Relaxed structures from a DFT study of interstitial Al in HfO2 (P21/c)

They can include metastable forms and reference structures, such as a clean host or a free molecule. Learned potentials proposed many of the starting structures, and made any amorphous part.

A periodic cell (AlHf24O48, charge +3), relaxed in r2SCAN:
73
Lattice="5.9776 -5.1817 -5.2301 5.9776 5.1817 -5.2301 3.3847 0 10.4407" pbc="T T T"
O 8.479 0.921 -7.005
Hf 10.134 -0.226 -6.709
Hf 7.252 -2.73 -6.345
Hf 7.309 2.418 -6.314
O 9.002 -1.743 -6
O 10.857 1.231 -5.306
O 6.251 -1.233 -5.164
O 11.338 -1.32 -5.112
O 6.252 3.976 -5.088
O 8.036 -3.547 -4.421
O 8.111 1.801 -4.422
Hf 9.817 -2.315 -4.087
Hf 9.886 2.737 -4.135
Hf 6.98 0.245 -3.778
Hf 12.028 0.192 -3.687
Hf 6.634 -4.974 -3.554
O 8.653 -0.836 -3.454
O 5.225 -3.819 -2.669
O 5.356 1.326 -2.748
O 10.443 1.322 -2.709
O 5.947 -1.414 -2.624
O 10.935 -1.331 -2.493
O 5.766 3.843 -2.473
O 7.588 -4.392 -1.79
Hf 4.531 -0.295 -1.79
O 7.596 0.814 -1.812
O 12.748 0.86 -1.814
O 2.513 0.794 -1.638
Hf 9.359 -0.216 -1.507
Hf 14.452 -0.213 -1.537
Hf 6.508 -2.836 -1.051
Hf 6.524 2.399 -1.101
O 8.206 3.417 -0.913
O 8.228 -1.779 -0.842
O 3.08 -1.48 -0.72
O 9.976 1.258 -0.116
O 4.594 1.026 -0.043
O 5.469 -1.317 0.051
O 10.503 -1.249 0.111
Al 2.881 0.214 0.089
O 7.215 -3.471 0.82
O 7.097 1.742 0.764
O 12.295 1.732 0.778
Hf 8.932 -2.372 1.078
Hf 8.912 2.788 1.071
Hf 6.041 0.179 1.549
Hf 11.127 0.231 1.509
O 2.68 -0.707 1.637
O 7.761 -0.846 1.777
O 12.856 -0.845 1.814
O 7.762 4.302 1.787
O 9.606 -3.834 2.51
O 4.439 1.355 2.524
O 9.553 1.361 2.485
O 4.906 -1.336 2.695
O 10.055 -1.307 2.699
O 10.067 3.858 2.724
O 6.75 0.865 3.414
Hf 3.396 -0.168 3.702
Hf 8.482 -0.18 3.676
Hf 5.586 -2.813 4.133
Hf 5.588 2.381 4.154
O 7.308 -1.718 4.376
O 7.326 3.444 4.422
O 9.106 -3.906 5.129
O 4.028 1.242 5.127
O 9.177 1.297 5.09
O 4.488 -1.251 5.341
O 6.325 1.71 6.082
Hf 8.043 -2.399 6.219
Hf 8.011 2.808 6.29
Hf 5.136 0.187 6.763
O 6.901 -0.884 7.011

A periodic cell (AlHf24O48, charge +1), relaxed in r2SCAN:
73
Lattice="5.9776 -5.1817 -5.2301 5.9776 5.1817 -5.2301 3.3847 0 10.4407" pbc="T T T"
O 8.501 0.823 -6.977
Hf 10.266 -0.288 -6.768
Hf 7.316 -2.827 -6.311
Hf 7.311 2.37 -6.338
O 9.121 -1.913 -6.195
O 10.791 1.371 -5.358
O 11.635 -1.333 -5.21
O 6.209 -1.259 -5.096
O 6.255 3.917 -5.146
O 8.052 -3.414 -4.418
O 8.12 1.629 -4.416
Hf 9.839 -2.328 -4.269
Al 9.379 0.376 -4.342
Hf 12.052 0.121 -3.726
Hf 6.657 0.179 -3.626
O 8.45 -0.861 -3.392
O 10.255 1.246 -2.899
O 5.321 -3.856 -2.722
O 5.234 1.346 -2.709
O 5.857 3.815 -2.579
O 5.754 -1.338 -2.472
O 10.858 -1.321 -2.496
O 7.619 -4.326 -1.8
O 2.448 0.798 -1.785
O 7.592 0.815 -1.813
O 12.684 0.846 -1.836
Hf 4.189 -0.185 -1.501
Hf 14.469 -0.228 -1.541
Hf 9.306 -0.254 -1.439
Hf 6.447 -2.829 -1.086
Hf 6.501 2.381 -1.126
O 8.27 3.41 -0.865
O 3.039 -1.701 -0.771
O 8.146 -1.743 -0.782
O 10.024 1.234 -0.151
O 4.91 1.272 -0.111
O 10.458 -1.277 0.141
O 5.394 -1.19 0.119
O 7.158 -3.484 0.799
O 7.269 1.689 0.774
O 12.282 1.734 0.825
Hf 8.892 -2.402 1.107
Hf 3.868 -2.161 1.095
Hf 8.959 2.791 1.055
Hf 0.898 0.246 1.51
Hf 11.143 0.181 1.544
Hf 6.068 0.273 1.527
O 7.742 -0.887 1.829
O 12.866 -0.855 1.773
O 2.638 -0.795 1.791
O 7.773 4.269 1.805
O 9.537 -3.866 2.491
O 4.487 1.349 2.488
O 9.585 1.319 2.494
O 4.956 -1.359 2.732
O 10.054 -1.347 2.74
O 10.064 3.823 2.707
O 6.788 0.884 3.426
Hf 3.379 -0.188 3.705
Hf 8.484 -0.226 3.699
Hf 5.573 2.372 4.133
Hf 5.622 -2.801 4.159
O 7.31 -1.743 4.423
O 7.291 3.47 4.405
O 9.103 -3.94 5.107
O 4.004 1.255 5.11
O 9.142 1.266 5.125
O 4.544 -1.254 5.335
O 6.316 1.728 6.027
Hf 8.029 -2.404 6.32
Hf 8.034 2.828 6.278
Hf 5.161 0.21 6.74
O 6.891 -0.853 7.019

A periodic cell (AlHf24O48, charge -1), relaxed in r2SCAN:
73
Lattice="5.9776 -5.1817 -5.2301 5.9776 5.1817 -5.2301 3.3847 0 10.4407" pbc="T T T"
O 8.408 0.815 -6.998
Hf 10.15 -0.207 -6.701
Hf 7.244 2.331 -6.302
Hf 7.246 -2.869 -6.245
O 9.01 -1.741 -6.025
O 10.851 1.29 -5.322
O 6.235 -1.293 -5.146
O 11.37 -1.182 -5.11
O 6.064 3.766 -5.063
O 8.117 -3.456 -4.371
O 8.077 1.737 -4.442
Hf 9.84 -2.331 -4.166
Hf 6.936 0.207 -3.767
Hf 6.622 -4.995 -3.677
Hf 12.023 0.245 -3.683
O 8.675 -0.822 -3.467
O 5.405 1.334 -2.78
O 5.159 -3.801 -2.654
O 10.45 1.37 -2.735
O 5.948 -1.383 -2.583
O 10.94 -1.333 -2.506
O 5.704 3.847 -2.457
O 7.573 -4.351 -1.847
O 7.647 0.85 -1.829
O 2.676 0.887 -1.753
O 12.755 0.891 -1.795
Hf 4.485 -0.187 -1.559
Hf 9.362 -0.217 -1.544
Hf 14.494 -0.223 -1.478
Hf 6.473 -2.824 -1.116
Hf 6.533 2.414 -1.136
O 8.242 -1.767 -0.855
O 2.991 -1.732 -0.87
O 8.215 3.494 -0.808
O 5.05 1.41 -0.176
O 9.978 1.254 -0.137
O 5.597 -1.317 0.028
Al 2.565 0.001 -0.007
O 10.492 -1.254 0.109
O 7.24 -3.494 0.785
O 7.242 1.735 0.792
O 12.225 1.769 0.831
Hf 3.861 -2.314 1.007
Hf 8.927 -2.381 1.068
Hf 8.918 2.822 1.09
Hf 5.98 0.223 1.451
Hf 11.109 0.214 1.519
O 2.454 -0.888 1.742
O 7.716 -0.892 1.769
O 12.823 -0.85 1.801
O 7.765 4.32 1.838
O 9.616 -3.881 2.527
O 4.416 1.347 2.463
O 9.53 1.333 2.48
O 10.019 -1.372 2.708
O 4.875 -1.301 2.677
O 10.078 3.834 2.739
O 6.727 0.86 3.367
Hf 3.341 -0.168 3.661
Hf 8.448 -0.246 3.657
Hf 5.565 -2.8 4.133
Hf 5.577 2.361 4.114
O 7.255 -1.691 4.417
O 7.253 3.446 4.412
O 3.992 1.24 5.093
O 9.1 1.178 5.085
O 8.893 -3.868 5.178
O 4.524 -1.239 5.339
O 6.278 1.689 6.012
Hf 8.016 -2.361 6.321
Hf 7.961 2.769 6.339
Hf 5.176 0.17 6.773
O 6.922 -0.827 7.047

A periodic cell (AlHf24O48, atomic moments summing to 0.7 μB), relaxed in r2SCAN:
73
Lattice="5.9776 -5.1817 -5.2301 5.9776 5.1817 -5.2301 3.3847 0 10.4407" pbc="T T T"
O 8.426 0.835 -6.997
Hf 10.154 -0.217 -6.708
Hf 7.235 -2.843 -6.259
Hf 7.242 2.322 -6.31
O 9.01 -1.735 -6.028
O 10.842 1.275 -5.309
O 6.233 -1.291 -5.134
O 11.371 -1.213 -5.11
O 6.096 3.763 -5.05
O 8.131 -3.481 -4.422
O 8.079 1.734 -4.425
Hf 9.832 -2.345 -4.162
Hf 9.825 2.769 -4.161
Hf 6.935 0.196 -3.751
Hf 6.635 -4.976 -3.675
Hf 12.04 0.214 -3.668
O 8.657 -0.843 -3.451
O 5.401 1.351 -2.771
O 10.441 1.336 -2.724
O 5.175 -3.804 -2.647
O 5.938 -1.384 -2.562
O 10.935 -1.337 -2.503
O 5.74 3.858 -2.461
O 7.58 -4.332 -1.857
O 7.631 0.845 -1.813
O 2.664 0.906 -1.794
O 12.759 0.881 -1.795
Hf 4.471 -0.17 -1.619
Hf 9.35 -0.224 -1.531
Hf 14.519 -0.215 -1.473
Hf 6.462 -2.821 -1.084
Hf 6.508 2.407 -1.107
O 8.211 3.484 -0.855
O 2.985 -1.682 -0.824
O 8.199 -1.749 -0.826
Al 2.458 -0.008 -0.15
O 4.998 1.336 -0.136
O 9.978 1.251 -0.132
O 5.44 -1.281 0.079
O 10.485 -1.26 0.109
O 7.219 -3.483 0.796
O 7.238 1.745 0.793
O 12.224 1.77 0.834
Hf 8.928 -2.386 1.073
Hf 8.935 2.823 1.076
Hf 6.042 0.232 1.487
Hf 11.109 0.213 1.519
O 2.595 -0.787 1.624
O 7.727 -0.886 1.776
O 12.829 -0.849 1.807
O 7.782 4.318 1.828
O 9.606 -3.873 2.517
O 4.447 1.337 2.461
O 9.533 1.335 2.48
O 10.023 -1.361 2.71
O 4.881 -1.328 2.685
O 10.094 3.832 2.735
O 6.75 0.865 3.38
Hf 3.354 -0.163 3.65
Hf 8.46 -0.244 3.677
Hf 5.578 -2.81 4.14
Hf 5.589 2.372 4.117
O 7.263 -1.695 4.417
O 7.273 3.453 4.414
O 3.99 1.248 5.083
O 9.117 1.182 5.091
O 8.89 -3.862 5.19
O 4.515 -1.236 5.328
O 6.286 1.694 6.005
Hf 8.012 -2.37 6.322
Hf 7.968 2.781 6.333
Hf 5.164 0.181 6.746
O 6.914 -0.825 7.03

A periodic cell (AlHf24O48, charge +2, atomic moments summing to 0.7 μB), relaxed in r2SCAN:
73
Lattice="5.9776 -5.1817 -5.2301 5.9776 5.1817 -5.2301 3.3847 0 10.4407" pbc="T T T"
O 8.483 0.924 -7.007
Hf 10.171 -0.211 -6.736
Hf 7.269 -2.727 -6.329
Hf 7.296 2.409 -6.3
O 9.022 -1.717 -6.022
O 10.862 1.237 -5.307
O 6.255 -1.245 -5.155
O 11.357 -1.303 -5.121
O 6.155 3.875 -5.101
O 8.082 -3.418 -4.385
O 8.104 1.807 -4.416
Hf 9.818 -2.305 -4.096
Hf 9.882 2.753 -4.134
Hf 6.976 0.241 -3.77
Hf 12.029 0.2 -3.688
Hf 6.701 -5.007 -3.637
O 8.676 -0.795 -3.456
O 5.227 -3.815 -2.679
O 5.356 1.311 -2.742
O 10.451 1.333 -2.707
O 5.955 -1.395 -2.611
O 10.938 -1.321 -2.49
O 5.764 3.819 -2.488
O 7.597 -4.392 -1.797
Hf 4.503 -0.297 -1.762
O 7.606 0.827 -1.81
O 12.758 0.867 -1.82
O 2.557 0.831 -1.672
Hf 9.359 -0.211 -1.509
Hf 14.456 -0.226 -1.522
Hf 6.51 -2.85 -1.074
Hf 6.51 2.404 -1.112
O 8.201 3.416 -0.901
O 8.227 -1.773 -0.845
O 3.06 -1.477 -0.71
O 9.977 1.257 -0.113
O 4.572 1.022 -0.033
O 5.472 -1.321 0.051
O 10.497 -1.252 0.117
Al 2.771 0.231 0.09
O 7.222 -3.477 0.809
O 7.094 1.737 0.76
O 12.298 1.724 0.78
Hf 8.931 -2.376 1.079
Hf 8.905 2.787 1.07
Hf 6.026 0.179 1.544
Hf 11.129 0.232 1.517
O 2.732 -0.717 1.678
O 7.754 -0.854 1.776
O 12.845 -0.85 1.807
O 7.762 4.298 1.794
O 9.618 -3.837 2.512
O 4.446 1.362 2.528
O 9.547 1.361 2.486
O 4.935 -1.335 2.705
O 10.052 -1.31 2.706
O 10.07 3.857 2.733
O 6.756 0.869 3.403
Hf 3.389 -0.173 3.702
Hf 8.476 -0.195 3.679
Hf 5.596 -2.815 4.141
Hf 5.579 2.374 4.15
O 7.303 -1.711 4.389
O 7.285 3.449 4.417
O 9.085 -3.9 5.106
O 4.019 1.238 5.13
O 9.169 1.26 5.093
O 4.486 -1.256 5.348
O 6.32 1.686 6.057
Hf 8.068 -2.42 6.239
Hf 8.002 2.799 6.299
Hf 5.142 0.184 6.768
O 6.902 -0.902 7.022

A periodic cell (AlHf24O48, charge +2, atomic moments summing to 0.7 μB), relaxed in r2SCAN:
73
Lattice="5.9776 -5.1817 -5.2301 5.9776 5.1817 -5.2301 3.3847 0 10.4407" pbc="T T T"
O 8.434 0.852 -6.991
Hf 10.126 -0.245 -6.758
Hf 7.279 -2.859 -6.317
Hf 7.273 2.373 -6.299
O 9.007 -1.792 -6.025
O 10.879 1.235 -5.386
O 6.196 -1.316 -5.12
O 11.261 -1.267 -5.082
O 6.227 3.88 -5.087
O 8.001 -3.525 -4.391
O 8.077 1.743 -4.268
Hf 9.694 -2.419 -4.101
Hf 6.791 0.085 -3.701
Hf 11.994 0.173 -3.7
O 8.544 -0.904 -3.413
O 5.304 -3.873 -2.741
O 5.218 1.263 -2.697
O 10.334 1.378 -2.744
Al 8.021 2.496 -2.611
O 5.791 -1.373 -2.531
O 10.887 -1.358 -2.496
O 5.706 3.871 -2.481
O 7.639 -4.406 -1.82
O 2.456 0.808 -1.796
O 12.679 0.811 -1.826
O 7.65 0.861 -1.816
Hf 4.194 -0.233 -1.564
Hf 9.361 -0.282 -1.506
Hf 14.428 -0.25 -1.547
Hf 6.513 -2.86 -1.148
Hf 6.185 2.365 -0.966
O 8.197 3.303 -0.952
O 3.067 -1.769 -0.795
O 8.199 -1.791 -0.837
O 9.96 1.213 -0.119
O 5.475 -1.243 0.03
O 4.735 1.168 -0.042
O 10.469 -1.291 0.123
O 7.146 -3.461 0.801
O 7.127 1.733 0.81
O 12.26 1.686 0.792
Hf 4.059 -2.384 0.898
Hf 8.892 -2.407 1.101
Hf 8.893 2.736 1.077
Hf 0.825 0.187 1.525
Hf 11.089 0.18 1.528
Hf 6.03 0.204 1.557
O 7.728 4.293 1.738
O 7.743 -0.871 1.79
O 12.8 -0.894 1.801
O 2.582 -1.11 1.874
O 9.519 -3.884 2.495
O 4.41 1.299 2.541
O 9.523 1.312 2.499
O 10.027 -1.373 2.732
O 4.965 -1.339 2.676
O 10.017 3.8 2.725
O 6.745 0.841 3.433
Hf 3.427 -0.196 3.72
Hf 8.463 -0.248 3.698
Hf 5.571 -2.836 4.138
Hf 5.581 2.356 4.162
O 7.282 -1.769 4.394
O 7.304 3.419 4.418
O 9.084 -3.983 5.099
O 4.001 1.226 5.137
O 9.159 1.215 5.136
O 4.454 -1.291 5.316
O 6.305 1.688 6.04
Hf 7.995 -2.427 6.289
Hf 8.006 2.773 6.324
Hf 5.124 0.181 6.757
O 6.833 -0.921 7.014

A periodic cell (AlHf24O48, charge -1), relaxed in r2SCAN:
73
Lattice="5.9776 -5.1817 -5.2301 5.9776 5.1817 -5.2301 3.3847 0 10.4407" pbc="T T T"
Al 10.316 -0.072 -7.519
O 8.73 0.937 -7.237
Hf 7.323 -2.816 -6.318
Hf 7.348 2.318 -6.266
O 9.041 -1.738 -6.072
Hf 9.065 0.13 -5.272
O 10.848 1.375 -5.251
O 6.265 3.929 -5.161
O 6.159 -1.311 -5.111
O 11.541 -1.381 -5.04
O 8.088 -3.443 -4.452
O 8.077 1.895 -4.301
Hf 9.878 -2.402 -4.155
Hf 6.795 0.233 -3.708
Hf 11.975 0.173 -3.729
O 8.549 -0.912 -3.447
O 5.34 -3.836 -2.806
O 10.361 1.319 -2.746
O 5.243 1.401 -2.696
O 5.759 3.93 -2.573
O 5.766 -1.343 -2.499
O 10.892 -1.323 -2.477
O 7.623 -4.296 -1.831
O 2.488 0.843 -1.801
O 7.587 0.861 -1.822
O 12.73 0.853 -1.841
Hf 14.479 -0.235 -1.571
Hf 4.238 -0.197 -1.523
Hf 9.3 -0.205 -1.53
Hf 6.437 -2.815 -1.08
Hf 6.422 2.438 -1.106
O 8.202 3.456 -0.859
O 3.095 -1.715 -0.802
O 8.148 -1.727 -0.822
O 4.889 1.254 -0.109
O 9.984 1.251 -0.14
O 10.453 -1.254 0.089
O 5.434 -1.19 0.103
O 12.28 1.745 0.734
O 7.21 -3.479 0.776
O 7.251 1.695 0.766
Hf 8.909 -2.388 1.066
Hf 3.872 -2.268 1.115
Hf 8.932 2.819 1.065
Hf 0.971 0.237 1.463
Hf 6.085 0.238 1.521
Hf 11.092 0.225 1.454
O 12.843 -0.834 1.574
O 7.782 -0.873 1.805
O 2.694 -0.747 1.785
O 7.765 4.308 1.777
O 9.559 -3.844 2.465
O 4.511 1.338 2.51
O 9.588 1.317 2.504
O 4.968 -1.322 2.725
O 10.108 -1.323 2.71
O 10.07 3.826 2.688
O 6.806 0.878 3.41
Hf 3.369 -0.189 3.697
Hf 8.54 -0.206 3.705
Hf 5.597 -2.817 4.097
Hf 5.604 2.374 4.124
O 7.328 3.435 4.341
O 7.297 -1.721 4.37
O 9.136 -3.94 5.065
O 4.012 1.261 5.094
O 9.011 1.3 5.138
O 4.514 -1.249 5.318
O 6.298 1.75 6.026
Hf 8.012 -2.353 6.269
Hf 8.071 2.788 6.252
Hf 5.149 0.213 6.736
O 6.883 -0.833 6.997

A periodic cell (AlHf48O96, charge +3), relaxed in r2SCAN:
145
Lattice="-4.249 10.3634 -5.2171 -4.249 -10.3634 -5.2171 -6.8419 0 10.4537" pbc="T T T"
Hf -7.872 0.23 -8.768
O -8.722 -1.316 -7.692
O -6.856 -4.294 -7.036
O -6.919 0.87 -7.011
Hf -10.33 -0.212 -6.685
Hf -8.022 -2.8 -6.3
Hf -8.046 2.428 -6.27
O -6.304 -1.709 -6.092
O -6.313 3.48 -6.018
O -4.536 -9.078 -5.288
O -4.493 -3.922 -5.335
O -9.599 1.26 -5.304
O -4.502 1.268 -5.334
O -4.459 6.48 -5.334
O -9.123 -1.252 -5.134
O -7.294 -3.446 -4.419
O -7.274 1.76 -4.405
O -7.299 6.909 -4.402
Hf -10.661 -2.454 -4.193
Hf -5.558 -2.379 -4.152
Hf -5.63 -7.525 -4.136
Hf -5.549 2.836 -4.126
Hf -5.612 7.989 -4.13
Hf -8.376 0.219 -3.765
Hf -8.47 -4.976 -3.692
Hf -3.375 -4.949 -3.683
Hf -3.358 0.221 -3.688
Hf -8.47 5.399 -3.683
Hf -3.34 5.423 -3.699
O -6.693 -0.841 -3.461
O -6.76 -6.036 -3.407
O -11.836 -0.921 -3.403
O -6.746 4.323 -3.413
O -5.032 -8.976 -2.663
O -10.038 -3.877 -2.717
O -4.932 -3.838 -2.724
O -10.013 1.308 -2.712
O -4.923 1.351 -2.715
O -4.919 6.534 -2.725
O -9.413 -1.43 -2.594
O -4.442 -6.503 -2.494
O -4.425 -1.331 -2.495
O -9.561 3.831 -2.483
O -4.427 3.87 -2.494
O -7.72 -4.357 -1.8
O -2.612 -4.295 -1.803
Hf -10.832 -0.312 -1.766
O -7.751 0.826 -1.805
O -2.615 0.886 -1.798
O -7.729 6.042 -1.797
O -12.858 0.795 -1.618
Hf -6.002 -5.403 -1.51
Hf -5.993 -0.222 -1.522
Hf -6 4.978 -1.541
Hf -8.831 -2.858 -1.069
Hf -3.795 -2.798 -1.085
Hf -8.839 2.405 -1.098
Hf -3.809 2.38 -1.081
Hf -8.926 7.531 -1.08
O -7.19 -6.918 -0.78
O -7.142 -1.752 -0.817
O -2.061 -1.719 -0.798
O -7.181 3.436 -0.83
O -2.092 3.482 -0.804
O -7.203 8.614 -0.807
O -12.294 -1.47 -0.693
O -10.476 -3.919 -0.096
O -5.348 -3.929 -0.108
O -5.39 1.254 -0.107
O -10.473 6.405 -0.087
O -5.346 6.434 -0.123
O -10.778 1.017 -0.023
O -9.988 -6.435 0.13
O -4.877 -6.437 0.127
O -9.892 -1.322 0.063
O -4.861 -1.252 0.127
Al -12.478 0.222 0.106
O -10.002 3.865 0.135
O -4.912 3.921 0.124
O -8.13 -3.497 0.81
O -13.234 -3.4 0.817
O -13.299 1.636 0.819
O -8.267 1.721 0.778
O -3.083 1.739 0.817
O -8.148 6.875 0.794
O -8.161 -8.672 0.877
Hf -6.452 -7.559 1.087
Hf -11.465 -2.446 1.101
Hf -6.42 -2.385 1.097
Hf -6.456 2.794 1.103
Hf -11.54 2.89 1.156
Hf -9.315 -4.981 1.546
Hf -4.239 0.22 1.533
Hf -9.33 5.414 1.549
Hf -9.32 0.172 1.564
O -12.691 -0.696 1.657
O -7.628 -6.079 1.838
O -7.62 -0.888 1.817
O -2.495 -0.835 1.813
O -12.755 4.303 1.843
O -7.639 4.293 1.819
O -10.883 -3.852 2.517
O -5.796 -3.863 2.509
O -5.826 1.331 2.504
O -10.912 1.373 2.528
O -10.896 6.535 2.525
O -10.435 -6.5 2.735
O -10.472 -1.334 2.708
O -5.313 -1.344 2.74
O -5.316 3.828 2.73
O -10.419 3.884 2.747
O -10.408 9.043 2.764
O -8.59 -4.319 3.435
O -8.604 0.855 3.425
O -8.551 6.135 3.419
O -3.533 0.853 3.455
Hf -12.008 -5.382 3.709
Hf -6.889 -5.416 3.711
Hf -11.99 -0.16 3.721
Hf -6.869 -0.222 3.717
Hf -11.992 4.994 3.73
Hf -6.868 4.963 3.695
Hf -9.844 -7.909 4.136
Hf -9.759 -2.808 4.161
Hf -9.761 2.384 4.153
Hf -4.675 2.377 4.163
Hf -9.773 7.58 4.156
O -8.046 -1.726 4.43
O -8.05 3.468 4.421
O -8.082 -6.915 4.465
O -6.225 1.245 5.138
O -10.854 -6.439 5.349
O -10.846 -1.239 5.332
O -10.844 3.956 5.349
O -5.733 -1.262 5.371
O -10.84 9.16 5.376
O -9.029 -3.457 6.043
O -9.028 1.73 6.037
Hf -7.318 -2.372 6.328
Hf -7.318 2.816 6.308
Hf -5.105 0.19 6.774
O -8.469 -0.854 7.048
O -8.474 4.337 7.025
O -6.619 1.352 7.75
Hf -7.76 -0.201 8.941

A periodic cell (AlHf48O96, charge +1), relaxed in r2SCAN:
145
Lattice="-4.249 10.3634 -5.2171 -4.249 -10.3634 -5.2171 -6.8419 0 10.4537" pbc="T T T"
Hf -7.589 0.249 -8.913
O -8.69 -1.321 -7.709
O -6.857 -4.3 -7.018
O -6.864 0.88 -7.023
Hf -10.266 -0.216 -6.738
Hf -8.043 -2.797 -6.304
Hf -8.062 2.362 -6.292
O -6.321 -1.702 -6.032
O -6.352 3.455 -6.009
O -4.489 6.453 -5.368
O -4.504 -9.099 -5.323
O -4.484 -3.903 -5.302
O -9.617 1.253 -5.332
O -4.508 1.267 -5.34
O -9.137 -1.263 -5.099
O -7.307 -3.449 -4.413
O -7.316 1.722 -4.405
O -7.29 6.921 -4.398
Hf -5.612 -7.565 -4.131
Hf -10.707 -2.383 -4.133
Hf -5.605 -2.339 -4.143
Hf -5.596 2.802 -4.114
Hf -5.572 8.01 -4.127
Hf -8.484 -4.956 -3.69
Hf -8.482 0.202 -3.691
Hf -3.389 0.247 -3.695
Hf -8.466 5.398 -3.7
Hf -3.354 5.402 -3.684
Hf -3.597 -4.977 -3.612
O -6.755 -6.027 -3.408
O -11.869 -0.877 -3.403
O -6.756 -0.865 -3.418
O -6.734 4.335 -3.433
O -4.927 -9.015 -2.719
O -10.072 -3.851 -2.72
O -5.017 -3.807 -2.687
O -10.047 1.314 -2.725
O -4.939 1.341 -2.72
O -4.914 6.527 -2.735
O -9.509 3.813 -2.555
O -4.492 -6.5 -2.476
O -9.561 -1.348 -2.486
O -4.44 -1.324 -2.491
O -4.433 3.853 -2.49
O -7.771 -4.318 -1.78
O -2.681 -4.302 -1.783
O -12.87 0.809 -1.767
O -7.713 0.822 -1.818
O -2.622 0.889 -1.797
O -7.729 6.034 -1.796
Hf -6.068 -5.39 -1.478
Hf -11.113 -0.216 -1.511
Hf -6.012 -0.231 -1.512
Hf -6.002 4.966 -1.526
Hf -8.92 -2.801 -1.065
Hf -8.855 2.354 -1.124
Hf -3.801 2.384 -1.081
Hf -8.896 7.552 -1.1
Hf -3.806 -2.78 -1.05
O -12.214 3.288 -0.948
O -7.098 3.403 -0.85
O -7.199 -6.909 -0.794
O -12.291 -1.735 -0.787
O -7.189 -1.736 -0.791
O -2.078 -1.699 -0.795
O -2.079 3.464 -0.802
O -7.193 8.638 -0.807
O -10.49 -3.922 -0.096
O -5.369 -3.925 -0.09
O -5.341 1.239 -0.11
O -10.445 1.255 -0.115
O -5.364 6.439 -0.118
O -9.705 3.849 0.021
O -10 -6.424 0.133
O -4.88 -6.435 0.101
O -9.993 -1.251 0.129
O -4.883 -1.262 0.136
O -4.855 3.932 0.132
O -8.16 -8.625 0.824
O -13.275 -3.451 0.822
O -8.178 -3.456 0.836
O -8.108 1.678 0.778
O -3.059 1.726 0.817
O -13.273 1.774 0.824
O -8.19 6.887 0.79
Hf -11.494 2.859 0.974
Hf -6.426 -7.556 1.09
Hf -11.547 -2.366 1.108
Hf -6.456 -2.38 1.107
Hf -6.421 2.786 1.071
Hf -9.331 0.245 1.524
Hf -4.223 0.21 1.534
Hf -9.282 5.315 1.5
Hf -9.327 -4.974 1.554
O -7.608 -6.046 1.792
O -7.632 -0.879 1.83
O -2.503 -0.861 1.808
O -12.721 -0.849 1.806
O -7.601 4.27 1.825
O -12.888 4.356 1.863
O -11.079 6.444 2.342
O -5.777 -3.856 2.506
O -10.894 -3.837 2.53
O -5.787 1.334 2.496
O -10.885 1.361 2.49
O -10.415 -1.332 2.738
O -5.315 -1.334 2.735
O -10.486 3.876 2.738
O -5.309 3.851 2.745
O -10.426 9.012 2.741
O -10.424 -6.514 2.752
O -8.579 0.918 3.403
O -3.487 0.87 3.428
O -8.653 6.046 3.39
O -8.581 -4.33 3.474
Hf -6.821 -5.455 3.681
Hf -11.994 -5.401 3.715
Hf -11.983 -0.194 3.693
Hf -6.877 -0.174 3.677
Hf -6.877 4.968 3.714
Hf -12.044 4.953 3.804
Hf -9.764 -8.001 4.143
Hf -9.778 -2.792 4.125
Hf -9.786 2.387 4.132
Hf -4.665 2.381 4.139
Hf -9.735 7.572 4.169
O -8.081 3.495 4.435
O -8.087 -1.645 4.464
O -6.299 -3.795 5.093
O -6.237 1.296 5.109
O -5.717 -1.175 5.335
O -10.876 -6.422 5.361
O -10.84 -1.254 5.354
O -10.88 3.933 5.364
O -10.844 9.122 5.351
O -8.959 -3.545 6.032
O -9.04 1.732 6.03
Al -7.701 -4.786 6.125
Hf -7.253 -2.143 6.308
Hf -7.319 2.812 6.313
Hf -5.049 0.262 6.762
O -8.484 4.321 7.05
O -8.508 -0.822 7.06
O -6.655 1.335 7.727
Hf -7.752 -0.188 8.957
